Relaxed structures: TaVSi2As2

In TaVSi2As2, every V atom was replaced by Ti, Mo or W. Each began in the structure of TaVSi2As2, and the atoms and the lattice relaxed within its symmetry.

TaVSi2As2 (P4mm), relaxed in WC (Quantum ESPRESSO):
{"group": "P4mm", "cell": {"a": 3.435, "c": 7.655}, "sites": [["As", "1a", 0, 0, 0.3687], ["As", "1b", 0.5, 0.5, 0.1435], ["Si", "2c", 0, 0.5, 0.7368], ["Ta", "1a", 0, 0, 0.0002], ["V", "1b", 0.5, 0.5, 0.4932]]}

TaVSi2As2 (P4mm), relaxed in r2SCAN+SOC (our DFT code):
{"group": "P4mm", "cell": {"a": 3.445, "c": 7.671}, "sites": [["As", "1a", 0, 0, 0.3693], ["As", "1b", 0.5, 0.5, 0.1416], ["Si", "2c", 0, 0.5, 0.7373], ["Ta", "1a", 0, 0, 0.0002], ["V", "1b", 0.5, 0.5, 0.4934]]}

TaVSi2As2 (P4mm), relaxed in MS-PBEl (VASP):
{"group": "P4mm", "cell": {"a": 3.438, "c": 7.657}, "sites": [["As", "1a", 0, 0, 0.3673], ["As", "1b", 0.5, 0.5, 0.1438], ["Si", "2c", 0, 0.5, 0.7373], ["Ta", "1a", 0, 0, 0.0004], ["V", "1b", 0.5, 0.5, 0.493]]}

TaVSi2As2 (P4mm), relaxed in HISS (our DFT code):
{"group": "P4mm", "cell": {"a": 3.425, "c": 7.555}, "sites": [["As", "1a", 0, 0, 0.3689], ["As", "1b", 0.5, 0.5, 0.1449], ["Si", "2c", 0, 0.5, 0.7358], ["Ta", "1a", 0, 0, 0.0019], ["V", "1b", 0.5, 0.5, 0.4919]]}

TaVSi2As2 (P4mm), relaxed in optB88-vdW (CP2K):
{"group": "P4mm", "cell": {"a": 3.486, "c": 7.745}, "sites": [["As", "1a", 0, 0, 0.3699], ["As", "1b", 0.5, 0.5, 0.14], ["Si", "2c", 0, 0.5, 0.7377], ["Ta", "1a", 0, 0, 0.9992], ["V", "1b", 0.5, 0.5, 0.4946]]}

TaTiSi2As2 (P4mm), relaxed in PBEsol (our DFT code):
{"group": "P4mm", "cell": {"a": 3.457, "c": 7.806}, "sites": [["As", "1a", 0, 0, 0.3625], ["As", "1b", 0.5, 0.5, 0.1415], ["Si", "2c", 0, 0.5, 0.7426], ["Ta", "1a", 0, 0, 0.0027], ["Ti", "1b", 0.5, 0.5, 0.4873]]}

TaTiSi2As2 (P4mm), relaxed in WC (Quantum ESPRESSO):
{"group": "P4mm", "cell": {"a": 3.468, "c": 7.824}, "sites": [["As", "1a", 0, 0, 0.3634], ["As", "1b", 0.5, 0.5, 0.1409], ["Si", "2c", 0, 0.5, 0.7425], ["Ta", "1a", 0, 0, 0.0024], ["Ti", "1b", 0.5, 0.5, 0.4875]]}

TaTiSi2As2 (P4mm), relaxed in r2SCAN+SOC (our DFT code):
{"group": "P4mm", "cell": {"a": 3.48, "c": 7.857}, "sites": [["As", "1a", 0, 0, 0.363], ["As", "1b", 0.5, 0.5, 0.1396], ["Si", "2c", 0, 0.5, 0.7434], ["Ta", "1a", 0, 0, 0.0027], ["Ti", "1b", 0.5, 0.5, 0.4871]]}

TaTiSi2As2 (P4mm), relaxed in MS-PBEl (VASP):
{"group": "P4mm", "cell": {"a": 3.473, "c": 7.849}, "sites": [["As", "1a", 0, 0, 0.3598], ["As", "1b", 0.5, 0.5, 0.1417], ["Si", "2c", 0, 0.5, 0.7438], ["Ta", "1a", 0, 0, 0.0028], ["Ti", "1b", 0.5, 0.5, 0.4872]]}

TaTiSi2As2 (P4mm), relaxed in HSE06 (our DFT code):
{"group": "P4mm", "cell": {"a": 3.465, "c": 7.826}, "sites": [["As", "1a", 0, 0, 0.3636], ["As", "1b", 0.5, 0.5, 0.1405], ["Si", "2c", 0, 0.5, 0.7425], ["Ta", "1a", 0, 0, 0.0028], ["Ti", "1b", 0.5, 0.5, 0.4872]]}

TaTiSi2As2 (P4mm), relaxed in HISS (our DFT code):
{"group": "P4mm", "cell": {"a": 3.451, "c": 7.797}, "sites": [["As", "1a", 0, 0, 0.3643], ["As", "1b", 0.5, 0.5, 0.1402], ["Si", "2c", 0, 0.5, 0.7423], ["Ta", "1a", 0, 0, 0.0031], ["Ti", "1b", 0.5, 0.5, 0.487]]}

TaTiSi2As2 (P4mm), relaxed in optB88-vdW (CP2K):
{"group": "P4mm", "cell": {"a": 3.518, "c": 7.913}, "sites": [["As", "1a", 0, 0, 0.3654], ["As", "1b", 0.5, 0.5, 0.1376], ["Si", "2c", 0, 0.5, 0.7433], ["Ta", "1a", 0, 0, 0.0014], ["Ti", "1b", 0.5, 0.5, 0.4883]]}

TaMoSi2As2 (P4mm), relaxed in PBEsol (our DFT code):
{"group": "P4mm", "cell": {"a": 3.466, "c": 7.703}, "sites": [["As", "1a", 0, 0, 0.3613], ["As", "1b", 0.5, 0.5, 0.1371], ["Mo", "1b", 0.5, 0.5, 0.4955], ["Si", "2c", 0, 0.5, 0.7428], ["Ta", "1a", 0, 0, 0.9996]]}

TaMoSi2As2 (P4mm), relaxed in WC (Quantum ESPRESSO):
{"group": "P4mm", "cell": {"a": 3.477, "c": 7.726}, "sites": [["As", "1a", 0, 0, 0.3616], ["As", "1b", 0.5, 0.5, 0.1368], ["Mo", "1b", 0.5, 0.5, 0.4959], ["Si", "2c", 0, 0.5, 0.7429], ["Ta", "1a", 0, 0, 0.9992]]}

TaMoSi2As2 (P4mm), relaxed in r2SCAN+SOC (our DFT code):
{"group": "P4mm", "cell": {"a": 3.488, "c": 7.738}, "sites": [["As", "1a", 0, 0, 0.3622], ["As", "1b", 0.5, 0.5, 0.1355], ["Mo", "1b", 0.5, 0.5, 0.4962], ["Si", "2c", 0, 0.5, 0.7431], ["Ta", "1a", 0, 0, 0.9991]]}

TaMoSi2As2 (P4mm), relaxed in MS-PBEl (VASP):
{"group": "P4mm", "cell": {"a": 3.476, "c": 7.734}, "sites": [["As", "1a", 0, 0, 0.3603], ["As", "1b", 0.5, 0.5, 0.1376], ["Mo", "1b", 0.5, 0.5, 0.4956], ["Si", "2c", 0, 0.5, 0.7433], ["Ta", "1a", 0, 0, 0.9993]]}

TaMoSi2As2 (P4mm), relaxed in HSE06 (our DFT code):
{"group": "P4mm", "cell": {"a": 3.47, "c": 7.714}, "sites": [["As", "1a", 0, 0, 0.361], ["As", "1b", 0.5, 0.5, 0.1375], ["Mo", "1b", 0.5, 0.5, 0.4958], ["Si", "2c", 0, 0.5, 0.7427], ["Ta", "1a", 0, 0, 0.9995]]}

TaMoSi2As2 (P4mm), relaxed in HISS (our DFT code):
{"group": "P4mm", "cell": {"a": 3.459, "c": 7.675}, "sites": [["As", "1a", 0, 0, 0.3609], ["As", "1b", 0.5, 0.5, 0.1379], ["Mo", "1b", 0.5, 0.5, 0.4952], ["Si", "2c", 0, 0.5, 0.7427], ["Ta", "1a", 0, 0, 0.9999]]}

TaWSi2As2 (P4mm), relaxed in PBEsol (our DFT code):
{"group": "P4mm", "cell": {"a": 3.473, "c": 7.697}, "sites": [["As", "1a", 0, 0, 0.3614], ["As", "1b", 0.5, 0.5, 0.1361], ["Si", "2c", 0, 0.5, 0.7433], ["Ta", "1a", 0, 0, 0.9996], ["W", "1b", 0.5, 0.5, 0.4954]]}

TaWSi2As2 (P4mm), relaxed in WC (Quantum ESPRESSO):
{"group": "P4mm", "cell": {"a": 3.484, "c": 7.719}, "sites": [["As", "1a", 0, 0, 0.3614], ["As", "1b", 0.5, 0.5, 0.1357], ["Si", "2c", 0, 0.5, 0.7435], ["Ta", "1a", 0, 0, 0.9992], ["W", "1b", 0.5, 0.5, 0.496]]}

TaWSi2As2 (P4mm), relaxed in r2SCAN+SOC (our DFT code):
{"group": "P4mm", "cell": {"a": 3.494, "c": 7.721}, "sites": [["As", "1a", 0, 0, 0.3623], ["As", "1b", 0.5, 0.5, 0.1353], ["Si", "2c", 0, 0.5, 0.7433], ["Ta", "1a", 0, 0, 0.9992], ["W", "1b", 0.5, 0.5, 0.496]]}

TaWSi2As2 (P4mm), relaxed in MS-PBEl (VASP):
{"group": "P4mm", "cell": {"a": 3.482, "c": 7.713}, "sites": [["As", "1a", 0, 0, 0.361], ["As", "1b", 0.5, 0.5, 0.1369], ["Si", "2c", 0, 0.5, 0.7432], ["Ta", "1a", 0, 0, 0.9994], ["W", "1b", 0.5, 0.5, 0.4955]]}

TaWSi2As2 (P4mm), relaxed in HSE06 (our DFT code):
{"group": "P4mm", "cell": {"a": 3.479, "c": 7.705}, "sites": [["As", "1a", 0, 0, 0.3607], ["As", "1b", 0.5, 0.5, 0.137], ["Si", "2c", 0, 0.5, 0.7433], ["Ta", "1a", 0, 0, 0.9996], ["W", "1b", 0.5, 0.5, 0.4953]]}

TaWSi2As2 (P4mm), relaxed in HISS (our DFT code):
{"group": "P4mm", "cell": {"a": 3.468, "c": 7.666}, "sites": [["As", "1a", 0, 0, 0.3613], ["As", "1b", 0.5, 0.5, 0.1368], ["Si", "2c", 0, 0.5, 0.7431], ["Ta", "1a", 0, 0, 0], ["W", "1b", 0.5, 0.5, 0.4948]]}

TaTiSi2As2 (P4mm), held on the lattice of TaVSi2As2, relaxed in r2SCAN (our DFT code):
{"group": "P4mm", "cell": {"a": 3.446, "c": 7.671}, "sites": [["As", "1a", 0, 0, 0.3635], ["As", "1b", 0.5, 0.5, 0.1409], ["Si", "2c", 0, 0.5, 0.7424], ["Ta", "1a", 0, 0, 0.0035], ["Ti", "1b", 0.5, 0.5, 0.4867]]}

TaTiSi2As2 (P4mm), held on the lattice of TaVSi2As2, relaxed in PBEsol (our DFT code):
{"group": "P4mm", "cell": {"a": 3.423, "c": 7.637}, "sites": [["As", "1a", 0, 0, 0.3635], ["As", "1b", 0.5, 0.5, 0.1423], ["Si", "2c", 0, 0.5, 0.7416], ["Ta", "1a", 0, 0, 0.0033], ["Ti", "1b", 0.5, 0.5, 0.4869]]}

TaTiSi2As2 (P4mm), held on the lattice of TaVSi2As2, relaxed in WC (Quantum ESPRESSO):
{"group": "P4mm", "cell": {"a": 3.435, "c": 7.655}, "sites": [["As", "1a", 0, 0, 0.3642], ["As", "1b", 0.5, 0.5, 0.1417], ["Si", "2c", 0, 0.5, 0.7416], ["Ta", "1a", 0, 0, 0.0031], ["Ti", "1b", 0.5, 0.5, 0.487]]}

TaTiSi2As2 (P4mm), held on the lattice of TaVSi2As2, relaxed in r2SCAN+SOC (our DFT code):
{"group": "P4mm", "cell": {"a": 3.445, "c": 7.671}, "sites": [["As", "1a", 0, 0, 0.3636], ["As", "1b", 0.5, 0.5, 0.1407], ["Si", "2c", 0, 0.5, 0.7424], ["Ta", "1a", 0, 0, 0.0035], ["Ti", "1b", 0.5, 0.5, 0.4867]]}

TaTiSi2As2 (P4mm), held on the lattice of TaVSi2As2, relaxed in MS-PBEl (VASP):
{"group": "P4mm", "cell": {"a": 3.438, "c": 7.658}, "sites": [["As", "1a", 0, 0, 0.3613], ["As", "1b", 0.5, 0.5, 0.1424], ["Si", "2c", 0, 0.5, 0.7427], ["Ta", "1a", 0, 0, 0.0036], ["Ti", "1b", 0.5, 0.5, 0.4865]]}

TaTiSi2As2 (P4mm), held on the lattice of TaVSi2As2, relaxed in HSE06 (our DFT code):
{"group": "P4mm", "cell": {"a": 3.437, "c": 7.6}, "sites": [["As", "1a", 0, 0, 0.3647], ["As", "1b", 0.5, 0.5, 0.1412], ["Si", "2c", 0, 0.5, 0.7414], ["Ta", "1a", 0, 0, 0.0039], ["Ti", "1b", 0.5, 0.5, 0.4865]]}

TaTiSi2As2 (P4mm), held on the lattice of TaVSi2As2, relaxed in HISS (our DFT code):
{"group": "P4mm", "cell": {"a": 3.426, "c": 7.553}, "sites": [["As", "1a", 0, 0, 0.3654], ["As", "1b", 0.5, 0.5, 0.1409], ["Si", "2c", 0, 0.5, 0.7412], ["Ta", "1a", 0, 0, 0.0043], ["Ti", "1b", 0.5, 0.5, 0.4862]]}
